Relaxed structures: Sn2GeSiO8

A uniaxial stress strained Sn2GeSiO8 along [010]. Positive strain is tensile. Indices refer to the conventional cell of the ordered crystal (Cmmm). The atoms and the rest of the lattice relaxed, so that the only stress is the imposed one.

Sn2GeSiO8 (Cmmm), -0.75% uniaxial strain along [010], relaxed in PBEsol (VASP):
{"group": "Cmmm", "cell": {"a": 6.357, "b": 6.443, "c": 6.033}, "sites": [["Ge", "2a", 0, 0, 0], ["O", "4g", 0.2083, 0.5, 0], ["O", "4h", 0.2193, 0.5, 0.5], ["O", "8n", 0, 0.18, 0.262], ["Si", "2d", 0, 0, 0.5], ["Sn", "4l", 0, 0.5, 0.2546]]}

Sn2GeSiO8 (Cmmm), +0.75% uniaxial strain along [010], relaxed in PBEsol (VASP):
{"group": "Cmmm", "cell": {"a": 6.367, "b": 6.54, "c": 6.009}, "sites": [["Ge", "2a", 0, 0, 0], ["O", "4g", 0.208, 0.5, 0], ["O", "4h", 0.2188, 0.5, 0.5], ["O", "8n", 0, 0.1795, 0.262], ["Si", "2d", 0, 0, 0.5], ["Sn", "4l", 0, 0.5, 0.2545]]}

Sn2GeSiO8 (Cmmm), +1.5% uniaxial strain along [010], relaxed in PBEsol (VASP):
{"group": "Cmmm", "cell": {"a": 6.372, "b": 6.589, "c": 5.998}, "sites": [["Ge", "2a", 0, 0, 0], ["O", "4g", 0.2078, 0.5, 0], ["O", "4h", 0.2185, 0.5, 0.5], ["O", "8n", 0, 0.1792, 0.262], ["Si", "2d", 0, 0, 0.5], ["Sn", "4l", 0, 0.5, 0.2544]]}

Sn2GeSiO8 (Cmmm), +1.5% uniaxial strain along [010], other dimensions held, relaxed in PBEsol (VASP):
{"group": "Cmmm", "cell": {"a": 6.362, "b": 6.589, "c": 6.021}, "sites": [["Ge", "2a", 0, 0, 0], ["O", "4g", 0.2076, 0.5, 0], ["O", "4h", 0.2184, 0.5, 0.5], ["O", "8n", 0, 0.1792, 0.262], ["Si", "2d", 0, 0, 0.5], ["Sn", "4l", 0, 0.5, 0.2545]]}
